Relaxed structures: Mg3Zn5S8

In Mg3Zn5S8, one Zn atom in 10 (site 5 of 5) was replaced by Al or Cd. All runs used one cell of 32 atoms, in which the atoms and the lattice relaxed.

Mg3Zn5S8 (Pm), relaxed in LDA (CP2K):
{"group": "Pm", "cell": {"a": 6.642, "b": 3.831, "c": 12.59, "beta": 90.01}, "sites": [["Mg", "1a", 0.1644, 0, 0.2525], ["Mg", "1a", 0.5004, 0, 0.9942], ["Mg", "1b", 0.6694, 0.5, 0.2554], ["S", "1a", 0.1665, 0, 0.4479], ["S", "1a", 0.5007, 0, 0.186], ["S", "1a", 0.5008, 0, 0.6899], ["S", "1a", 0.8453, 0, 0.9309], ["S", "1b", 0.3214, 0.5, 0.9282], ["S", "1b", 0.6669, 0.5, 0.4496], ["S", "1b", 0.9992, 0.5, 0.6883], ["S", "1b", 0.9993, 0.5, 0.1771], ["Zn", "1a", 0.4997, 0, 0.5069], ["Zn", "1a", 0.8354, 0, 0.7476], ["Zn", "1b", 0.0001, 0.5, 0.5062], ["Zn", "1b", 0.3311, 0.5, 0.7459], ["Zn", "1b", 0.9994, 0.5, 0.9934]]}

Al substituting for Zn (site 5 of 5) in Mg3Zn5S8 (Pm), 1 in 10, relaxed in r2SCAN (VASP):
32
Lattice="0 7.7899 0 -6.7727 3.8949 0.0011 -0.002 3.8949 12.6367" pbc="T T T"
S -3.388 5.842 2.344
S -6.772 7.795 2.29
S -6.772 11.68 2.29
S -3.405 9.737 2.387
Mg -1.123 1.947 3.156
Mg -4.534 3.913 3.193
Mg -1.13 5.842 3.159
Mg -4.534 7.772 3.193
S -1.183 5.842 5.65
S -1.128 9.737 5.608
S -4.488 7.738 5.672
S -4.488 11.737 5.672
Zn -0.017 3.86 6.38
Al -3.377 5.842 6.372
Zn -0.017 7.824 6.38
Zn -3.335 9.737 6.414
S -3.396 5.842 8.659
S -6.766 7.796 8.705
S -3.396 9.737 8.739
S -6.766 11.679 8.705
Zn -2.226 7.809 9.424
Zn -2.226 11.666 9.424
Zn -5.69 13.632 9.449
Zn -5.657 9.737 9.472
S -2.2 7.775 11.759
S -5.702 9.737 11.809
S -2.2 11.699 11.759
S -5.699 13.632 11.79
Mg -3.38 9.737 12.544
Zn -0.005 3.894 12.564
Mg -3.395 5.842 12.589
Zn -0.005 7.791 12.564

Al substituting for Zn (site 5 of 5) in Mg3Zn5S8 (Pm), 1 in 10, relaxed in PBEsol (VASP):
32
Lattice="0 7.7572 0 -6.745 3.8786 0.0011 -0.002 3.8786 12.6117" pbc="T T T"
S 0 3.883 2.262
S -3.373 5.818 2.34
S 0 7.752 2.262
S -3.392 9.697 2.38
Mg -1.115 1.939 3.15
Mg -4.522 3.896 3.195
Mg -1.119 5.818 3.157
Mg -4.522 7.74 3.195
S -1.154 5.818 5.648
S -1.118 9.697 5.607
S -4.477 7.721 5.673
S -4.477 11.672 5.673
Zn -0.014 3.844 6.379
Al -3.359 5.818 6.367
Zn -0.014 7.792 6.379
Zn -3.318 9.697 6.407
S -3.381 5.818 8.661
S -6.739 7.762 8.69
S -3.385 9.697 8.723
S -6.739 11.631 8.69
Zn -2.22 7.779 9.403
Zn -5.637 9.697 9.449
Zn -2.22 11.614 9.403
Zn -5.662 13.575 9.43
S -2.184 7.743 11.723
S -2.184 11.65 11.723
S -5.689 9.697 11.774
S -5.688 13.575 11.759
Zn -0.005 3.878 12.531
Zn -0.005 7.758 12.531
Mg -3.369 9.696 12.514
Mg -3.386 5.818 12.559

Al substituting for Zn (site 5 of 5) in Mg3Zn5S8 (Pm), 1 in 10, relaxed in LDA (CP2K):
32
Lattice="0 7.707 0 -6.6997 3.8535 -0.0033 0.0062 3.8535 12.5479" pbc="T T T"
S -6.687 7.707 2.225
S -6.687 11.561 2.225
S -3.347 5.78 2.324
S -3.368 9.634 2.358
Mg -1.106 1.927 3.137
Mg -1.097 5.78 3.138
Mg -4.485 3.87 3.202
Mg -4.485 7.691 3.202
S -1.131 5.78 5.635
S -1.114 9.634 5.605
S -4.44 7.674 5.68
S -4.44 11.594 5.68
Zn -0.014 3.826 6.353
Al -3.313 5.78 6.364
Zn -0.014 7.734 6.353
Zn -3.297 9.634 6.387
S -3.351 5.78 8.635
S -6.69 7.712 8.638
S -6.69 11.556 8.638
S -3.356 9.634 8.675
Zn -2.201 7.727 9.346
Zn -2.201 11.54 9.346
Zn -5.594 9.634 9.378
Zn -5.622 13.487 9.363
S -2.152 7.692 11.647
S -2.152 11.576 11.647
S -5.66 9.634 11.685
S -5.669 13.487 11.672
Mg -3.347 9.634 12.437
Zn 0.005 3.856 12.452
Mg -3.376 5.78 12.478
Zn 0.005 7.704 12.452

Cd substituting for Zn (site 5 of 5) in Mg3Zn5S8 (Pm), 1 in 10, relaxed in r2SCAN (VASP):
32
Lattice="0 7.7943 0 -6.7628 3.8971 0.0005 -0.0009 3.8971 12.7514" pbc="T T T"
S -6.758 7.78 2.279
S -3.369 9.743 2.34
S -6.758 11.706 2.279
S -3.385 5.846 2.402
Mg -1.12 1.949 3.204
Mg -4.525 3.875 3.196
Mg -1.095 5.846 3.155
Mg -4.525 7.817 3.196
S -1.009 5.846 5.604
S -4.58 7.899 5.632
S -4.58 11.586 5.632
S -1.138 9.743 5.677
Zn -0.012 3.894 6.437
Cd -3.38 5.846 6.446
Zn -0.012 7.797 6.437
Zn -3.39 9.743 6.45
S -0.002 3.896 8.778
S -0.002 7.796 8.778
S -3.382 9.743 8.796
S -3.391 5.846 8.963
Zn -5.646 9.743 9.535
Zn -2.229 7.813 9.57
Zn -2.229 11.672 9.57
Zn -5.679 13.64 9.581
S -2.185 7.812 11.898
S -5.685 9.743 11.887
S -2.185 11.673 11.898
S -5.702 13.64 11.921
Mg -3.372 5.846 12.656
Zn -6.757 7.804 12.684
Mg -3.386 9.743 12.718
Zn -6.757 11.682 12.684

Cd substituting for Zn (site 5 of 5) in Mg3Zn5S8 (Pm), 1 in 10, relaxed in PBEsol (VASP):
32
Lattice="0 7.7613 0 -6.7353 3.8806 -0.0005 0.0009 3.8806 12.7102" pbc="T T T"
S -6.732 7.746 2.258
S -3.352 9.702 2.324
S -6.732 11.657 2.258
S -3.371 5.821 2.392
Mg -1.114 1.94 3.204
Mg -4.508 3.856 3.192
Mg -1.088 5.821 3.154
Mg -4.508 7.786 3.192
S -0.999 5.821 5.603
S -4.556 7.867 5.628
S -4.556 11.536 5.628
S -1.127 9.702 5.677
Zn -0.005 3.877 6.429
Cd -3.362 5.821 6.42
Zn -0.005 7.765 6.429
Zn -3.366 9.702 6.439
S 0 3.878 8.754
S 0 7.764 8.754
S -3.373 9.702 8.772
S -3.375 5.821 8.925
Zn -2.222 7.783 9.527
Zn -5.629 9.702 9.508
Zn -2.222 11.621 9.527
Zn -5.648 13.582 9.544
S -2.169 7.782 11.843
S -5.675 9.702 11.844
S -2.169 11.622 11.843
S -5.687 13.582 11.873
Mg -3.359 5.821 12.6
Zn -6.732 7.768 12.638
Zn -6.732 11.635 12.638
Mg -3.377 9.702 12.67

Cd substituting for Zn (site 5 of 5) in Mg3Zn5S8 (Pm), 1 in 10, relaxed in LDA (CP2K):
32
Lattice="0 7.7093 0 -6.6888 3.8546 -0.0002 0.0005 3.8546 12.6407" pbc="T T T"
S -6.682 7.69 2.225
S -6.682 11.583 2.225
S -3.332 9.637 2.309
S -3.35 5.782 2.38
Mg -1.075 5.782 3.131
Mg -1.106 1.927 3.197
Mg -4.478 3.83 3.191
Mg -4.478 7.734 3.191
S -0.98 5.782 5.585
S -4.528 7.823 5.624
S -4.528 11.45 5.624
S -1.118 9.637 5.672
Zn -0.007 3.85 6.407
Cd -3.335 5.782 6.381
Zn -0.007 7.714 6.407
Zn -3.338 9.637 6.421
S -0.002 3.853 8.708
S -0.002 7.71 8.708
S -3.351 9.637 8.728
S -3.356 5.782 8.877
Zn -5.59 9.637 9.447
Zn -2.208 7.729 9.466
Zn -2.208 11.545 9.466
Zn -5.615 13.491 9.484
S -2.142 7.728 11.761
S -5.647 9.637 11.763
S -2.142 11.545 11.761
S -5.666 13.491 11.793
Mg -3.341 5.782 12.524
Zn -6.682 7.719 12.557
Mg -3.352 9.637 12.599
Zn -6.682 11.554 12.557
